Relaxed structures: SmAuGe

Biaxial strain was applied to SmAuGe in the (0001) plane. Positive strain is tensile. The atoms and the rest of the lattice relaxed, so that the only stress is the imposed one.

SmAuGe (Cmc21), spin-polarized, relaxed in PBEsol:
{"group": "Cmc2_1", "cell": {"a": 4.436, "b": 7.688, "c": 7.698}, "sites": [["Au", "4a", 0, 0.3333, 0.2347], ["Ge", "4a", 0, 0.3332, 0.7758], ["Sm", "4a", 0, 0.0001, 0.0017]]}

SmAuGe (Cmc21), -1% biaxial strain in the (0001) plane, spin-polarized, relaxed in PBEsol:
{"group": "Cmc2_1", "cell": {"a": 4.391, "b": 7.611, "c": 7.831}, "sites": [["Au", "4a", 0, 0.3333, 0.2356], ["Ge", "4a", 0, 0.3332, 0.775], ["Sm", "4a", 0, 0.0001, 0.0017]]}

SmAuGe (Cmc21), -2% biaxial strain in the (0001) plane, spin-polarized, relaxed in PBEsol:
{"group": "Cmc2_1", "cell": {"a": 4.347, "b": 7.535, "c": 7.977}, "sites": [["Au", "4a", 0, 0.3333, 0.2363], ["Ge", "4a", 0, 0.3332, 0.7742], ["Sm", "4a", 0, 0.0001, 0.0017]]}

SmAuGe (Cmc21), -3% biaxial strain in the (0001) plane, spin-polarized, relaxed in PBEsol:
{"group": "Cmc2_1", "cell": {"a": 4.303, "b": 7.458, "c": 8.128}, "sites": [["Au", "4a", 0, 0.3333, 0.2367], ["Ge", "4a", 0, 0.3332, 0.7738], ["Sm", "4a", 0, 0.0001, 0.0018]]}

SmAuGe (Cmc21), -3% biaxial strain in the (0001) plane, other dimensions held, spin-polarized, relaxed in PBEsol:
{"group": "Cmc2_1", "cell": {"a": 4.303, "b": 7.458, "c": 7.698}, "sites": [["Au", "4a", 0, 0.3333, 0.2325], ["Ge", "4a", 0, 0.3332, 0.7782], ["Sm", "4a", 0, 0.0001, 0.0015]]}
